Relaxed structures: BaAu2Sn

The amount of Cu in BaAu2Sn was varied, by putting it in place of one Au atom in cells of 32 and 8 atoms. In each cell the atoms and the lattice relaxed.

BaAu2Sn (P63/mmc), relaxed in PBEsol (our DFT code):
{"group": "P6_3/mmc", "cell": {"a": 4.733, "c": 11.07}, "sites": [["Au", "4f", "1/3", "2/3", 0.5634], ["Ba", "2c", "1/3", "2/3", 0.25], ["Sn", "2a", 0, 0, 0]]}

BaAu2Sn (P63/mmc), relaxed in HSE06 (our DFT code):
{"group": "P6_3/mmc", "cell": {"a": 4.777, "c": 11.37}, "sites": [["Au", "4f", "1/3", "2/3", 0.5601], ["Ba", "2c", "1/3", "2/3", 0.25], ["Sn", "2a", 0, 0, 0]]}

BaAu2Sn (P63/mmc), relaxed in HISS (our DFT code):
{"group": "P6_3/mmc", "cell": {"a": 4.761, "c": 11.402}, "sites": [["Au", "4f", "1/3", "2/3", 0.5578], ["Ba", "2c", "1/3", "2/3", 0.25], ["Sn", "2a", 0, 0, 0]]}

BaAu2Sn (P63/mmc), relaxed in optB88-vdW (CP2K):
{"group": "P6_3/mmc", "cell": {"a": 4.904, "c": 11.128}, "sites": [["Au", "4f", "1/3", "2/3", 0.5712], ["Ba", "2c", "1/3", "2/3", 0.25], ["Sn", "2a", 0, 0, 0]]}

Cu substituting for Au in BaAu2Sn (P63/mmc), 6.25% Cu, relaxed in r2SCAN (our DFT code):
{"group": "P3m1", "cell": {"a": 9.514, "c": 11.333}, "sites": [["Au", "1a", 0, 0, 0.929], ["Au", "1c", "2/3", "1/3", 0.0695], ["Au", "1c", "2/3", "1/3", 0.4496], ["Au", "3d", 0.0083, 0.5041, 0.557], ["Au", "3d", 0.1583, 0.3165, 0.4419], ["Au", "3d", 0.1675, 0.3349, 0.0666], ["Au", "3d", 0.5002, 0.0005, 0.9346], ["Ba", "1a", 0, 0, 0.2421], ["Ba", "1c", "2/3", "1/3", 0.7532], ["Ba", "3d", 0.1673, 0.3347, 0.7505], ["Ba", "3d", 0.5007, 0.0015, 0.2504], ["Cu", "1a", 0, 0, 0.5255], ["Sn", "1b", "1/3", "2/3", 0.4825], ["Sn", "1b", "1/3", "2/3", 0.9984], ["Sn", "3d", 0.3309, 0.1654, 0.5156], ["Sn", "3d", 0.3331, 0.1665, 0.0001]]}

Cu substituting for Au in BaAu2Sn (P63/mmc), 6.25% Cu, relaxed in PBEsol (our DFT code):
{"group": "P3m1", "cell": {"a": 9.439, "c": 11.093}, "sites": [["Au", "1a", 0, 0, 0.9323], ["Au", "1c", "2/3", "1/3", 0.0679], ["Au", "1c", "2/3", "1/3", 0.4489], ["Au", "3d", 0.0073, 0.5036, 0.5567], ["Au", "3d", 0.1595, 0.319, 0.4414], ["Au", "3d", 0.1672, 0.3345, 0.0652], ["Au", "3d", 0.5001, 0.0002, 0.9356], ["Ba", "1a", 0, 0, 0.243], ["Ba", "1c", "2/3", "1/3", 0.7528], ["Ba", "3d", 0.1671, 0.3342, 0.7505], ["Ba", "3d", 0.501, 0.002, 0.2499], ["Cu", "1a", 0, 0, 0.528], ["Sn", "1b", "1/3", "2/3", 0.4804], ["Sn", "1b", "1/3", "2/3", 0.9985], ["Sn", "3d", 0.3301, 0.165, 0.5172], ["Sn", "3d", 0.3333, 0.1667, 0.9996]]}

Cu substituting for Au in BaAu2Sn (P63/mmc), 6.25% Cu, relaxed in HSE06 (our DFT code):
{"group": "P3m1", "cell": {"a": 9.559, "c": 11.33}, "sites": [["Au", "1a", 0, 0, 0.9388], ["Au", "1c", "2/3", "1/3", 0.0682], ["Au", "1c", "2/3", "1/3", 0.4544], ["Au", "3d", 0.007, 0.5035, 0.5513], ["Au", "3d", 0.1592, 0.3185, 0.4457], ["Au", "3d", 0.1674, 0.3349, 0.0592], ["Au", "3d", 0.5006, 0.0013, 0.9387], ["Ba", "1a", 0, 0, 0.2438], ["Ba", "1c", "2/3", "1/3", 0.7545], ["Ba", "3d", 0.167, 0.334, 0.751], ["Ba", "3d", 0.5002, 0.0003, 0.2487], ["Cu", "1a", 0, 0, 0.5297], ["Sn", "1b", "1/3", "2/3", 0.4828], ["Sn", "1b", "1/3", "2/3", 0.9941], ["Sn", "3d", 0.3311, 0.1655, 0.515], ["Sn", "3d", 0.3344, 0.1672, 0.0016]]}

Cu substituting for Au in BaAu2Sn (P63/mmc), 6.25% Cu, relaxed in HISS (our DFT code):
{"group": "P3m1", "cell": {"a": 9.534, "c": 11.346}, "sites": [["Au", "1a", 0, 0, 0.9454], ["Au", "1c", "2/3", "1/3", 0.0696], ["Au", "1c", "2/3", "1/3", 0.457], ["Au", "3d", 0.0063, 0.5032, 0.5485], ["Au", "3d", 0.1597, 0.3193, 0.447], ["Au", "3d", 0.1678, 0.3357, 0.0545], ["Au", "3d", 0.5012, 0.0025, 0.9408], ["Ba", "1a", 0, 0, 0.2452], ["Ba", "1c", "2/3", "1/3", 0.7552], ["Ba", "3d", 0.0005, 0.5002, 0.2483], ["Ba", "3d", 0.1672, 0.3343, 0.7506], ["Cu", "1a", 0, 0, 0.5303], ["Sn", "1b", "1/3", "2/3", 0.4831], ["Sn", "1b", "1/3", "2/3", 0.9897], ["Sn", "3d", 0.3304, 0.1652, 0.5153], ["Sn", "3d", 0.3358, 0.1679, 0.0032]]}

Cu substituting for Au in BaAu2Sn (P63/mmc), 25% Cu, relaxed in r2SCAN (our DFT code):
8
Lattice="4.6858 0 0 -2.3429 4.058 0 0 0 11.529" pbc="T T T"
Au 2.343 1.353 0.85
Ba 0 2.705 2.82
Au 2.343 1.353 5.279
Cu 0 2.705 5.943
Sn 0 0 6.057
Ba 2.343 1.353 8.695
Au 0 2.705 10.713
Sn 0 0 11.523

Cu substituting for Au in BaAu2Sn (P63/mmc), 25% Cu, relaxed in PBEsol (our DFT code):
8
Lattice="4.646 0 0 -2.323 4.0235 0 0 0 11.2914" pbc="T T T"
Au 2.323 1.341 0.81
Ba 0 2.682 2.773
Au 2.323 1.341 5.134
Sn 0 0 5.942
Cu 0 2.682 5.864
Ba 2.323 1.341 8.499
Au 0 2.682 10.512
Sn 0 0 11.277

Cu substituting for Au in BaAu2Sn (P63/mmc), 25% Cu, relaxed in HSE06 (our DFT code):
8
Lattice="4.7174 0 0 -2.3587 4.0854 0 0 0 11.478" pbc="T T T"
Au 2.359 1.362 0.777
Ba 0 2.724 2.812
Au 2.359 1.362 5.271
Sn 0 0 5.977
Cu 0 2.724 5.961
Ba 2.359 1.362 8.653
Au 0 2.724 10.73
Sn 0 0 11.471

Cu substituting for Au in BaAu2Sn (P63/mmc), 25% Cu, relaxed in HISS (our DFT code):
8
Lattice="4.706 0 0 -2.353 4.0755 0 0 0 11.4735" pbc="T T T"
Au 2.353 1.359 0.743
Ba 0 2.717 2.825
Au 2.353 1.359 5.279
Sn 0 0 5.955
Cu 0 2.717 5.959
Ba 2.353 1.359 8.64
Au 0 2.717 10.761
Sn 0 0 11.469

Cu substituting for Au in BaAu2Sn (P63/mmc), 25% Cu, relaxed in optB88-vdW (CP2K):
8
Lattice="4.7853 0 0 -2.3927 4.1442 0 0 0 11.4389" pbc="T T T"
Au 2.393 1.381 0.908
Ba 0 2.763 2.826
Au 2.393 1.381 5.131
Sn 0 0 6.019
Cu 0 2.763 6.035
Ba 2.393 1.381 8.596
Au 0 2.763 10.539
Sn 0 0 11.422
